Relaxed structures: Mo3B2

In Mo3B2, one B atom in 12 was replaced by C, P or Ga. All runs used one cell of 30 atoms, in which the atoms and the lattice relaxed.

C substituting for B in Mo3B2 (P4/mbm), 1 in 12, relaxed in r2SCAN:
{"group": "Amm2", "cell": {"a": 9.443, "b": 8.474, "c": 8.484}, "sites": [["B", "2a", 0, 0, 0.3857], ["B", "4c", 0.3338, 0, 0.3879], ["B", "4c", 0.3338, 0, 0.6126], ["B", "4d", 0, 0.1123, 0.0002], ["B", "8f", 0.3328, 0.1122, 0.9998], ["C", "2a", 0, 0, 0.6078], ["Mo", "2b", 0.5, 0, 0.1731], ["Mo", "2b", 0.5, 0, 0.827], ["Mo", "4c", 0.1664, 0, 0.1731], ["Mo", "4c", 0.1671, 0, 0.8279], ["Mo", "4d", 0, 0.2476, 0.7488], ["Mo", "4e", 0.5, 0.173, 0.5002], ["Mo", "8f", 0.1661, 0.171, 0.501], ["Mo", "8f", 0.3328, 0.2496, 0.2504]]}

C substituting for B in Mo3B2 (P4/mbm), 1 in 12, relaxed in PBE:
{"group": "Amm2", "cell": {"a": 9.47, "b": 8.498, "c": 8.512}, "sites": [["B", "2a", 0, 0, 0.3832], ["B", "4c", 0.3338, 0, 0.3875], ["B", "4c", 0.3339, 0, 0.6129], ["B", "4d", 0, 0.1128, 0.0002], ["B", "8f", 0.3328, 0.1129, 0.9997], ["C", "2a", 0, 0, 0.6113], ["Mo", "2b", 0.5, 0, 0.1728], ["Mo", "2b", 0.5, 0, 0.8275], ["Mo", "4c", 0.1665, 0, 0.1724], ["Mo", "4c", 0.1669, 0, 0.8278], ["Mo", "4d", 0, 0.2477, 0.749], ["Mo", "4e", 0.5, 0.1728, 0.5003], ["Mo", "8f", 0.1656, 0.1701, 0.5011], ["Mo", "8f", 0.3327, 0.2496, 0.2504]]}

P substituting for B in Mo3B2 (P4/mbm), 1 in 12, relaxed in r2SCAN:
{"group": "Amm2", "cell": {"a": 9.495, "b": 8.519, "c": 8.584}, "sites": [["B", "2a", 0, 0, 0.3737], ["B", "4c", 0.3342, 0, 0.3871], ["B", "4c", 0.3356, 0, 0.6118], ["B", "4d", 0, 0.112, 0.001], ["B", "8f", 0.3361, 0.1136, 0.0018], ["Mo", "2b", 0.5, 0, 0.1743], ["Mo", "2b", 0.5, 0, 0.827], ["Mo", "4c", 0.1689, 0, 0.1708], ["Mo", "4c", 0.1743, 0, 0.8367], ["Mo", "4d", 0, 0.2465, 0.2516], ["Mo", "4e", 0.5, 0.1726, 0.4989], ["Mo", "8f", 0.1724, 0.1763, 0.4958], ["Mo", "8f", 0.3348, 0.2495, 0.7497], ["P", "2a", 0, 0, 0.6197]]}

P substituting for B in Mo3B2 (P4/mbm), 1 in 12, relaxed in PBE:
{"group": "Amm2", "cell": {"a": 9.527, "b": 8.543, "c": 8.611}, "sites": [["B", "2a", 0, 0, 0.3728], ["B", "4c", 0.3342, 0, 0.3867], ["B", "4c", 0.3356, 0, 0.6122], ["B", "4d", 0, 0.1122, 0.001], ["B", "8f", 0.3362, 0.1141, 0.0019], ["Mo", "2b", 0.5, 0, 0.1739], ["Mo", "2b", 0.5, 0, 0.8277], ["Mo", "4c", 0.169, 0, 0.1706], ["Mo", "4c", 0.1747, 0, 0.8372], ["Mo", "4d", 0, 0.2464, 0.2516], ["Mo", "4e", 0.5, 0.1721, 0.4989], ["Mo", "8f", 0.1726, 0.176, 0.4957], ["Mo", "8f", 0.3349, 0.2495, 0.7496], ["P", "2a", 0, 0, 0.6203]]}

Ga substituting for B in Mo3B2 (P4/mbm), 1 in 12, relaxed in r2SCAN:
{"group": "Amm2", "cell": {"a": 9.502, "b": 8.576, "c": 8.602}, "sites": [["B", "2a", 0, 0, 0.3708], ["B", "4c", 0.3336, 0, 0.6116], ["B", "4c", 0.3339, 0, 0.3879], ["B", "4d", 0, 0.1125, 0.0007], ["B", "8f", 0.3372, 0.1126, 0.0019], ["Ga", "2a", 0, 0, 0.6191], ["Mo", "2b", 0.5, 0, 0.1736], ["Mo", "2b", 0.5, 0, 0.8254], ["Mo", "4c", 0.169, 0, 0.1719], ["Mo", "4c", 0.1742, 0, 0.8405], ["Mo", "4d", 0, 0.2411, 0.254], ["Mo", "4e", 0.5, 0.173, 0.4979], ["Mo", "8f", 0.1752, 0.1829, 0.4946], ["Mo", "8f", 0.3353, 0.2488, 0.749]]}

Ga substituting for B in Mo3B2 (P4/mbm), 1 in 12, relaxed in PBE:
{"group": "Amm2", "cell": {"a": 9.535, "b": 8.603, "c": 8.631}, "sites": [["B", "2a", 0, 0, 0.37], ["B", "4c", 0.3335, 0, 0.6119], ["B", "4c", 0.3338, 0, 0.3876], ["B", "4d", 0, 0.1129, 0.0007], ["B", "8f", 0.3375, 0.113, 0.002], ["Ga", "2a", 0, 0, 0.6195], ["Mo", "2b", 0.5, 0, 0.1733], ["Mo", "2b", 0.5, 0, 0.8257], ["Mo", "4c", 0.1692, 0, 0.1719], ["Mo", "4c", 0.1746, 0, 0.8413], ["Mo", "4d", 0, 0.2408, 0.2541], ["Mo", "4e", 0.5, 0.1723, 0.4978], ["Mo", "8f", 0.1757, 0.1827, 0.4945], ["Mo", "8f", 0.3355, 0.2487, 0.7488]]}
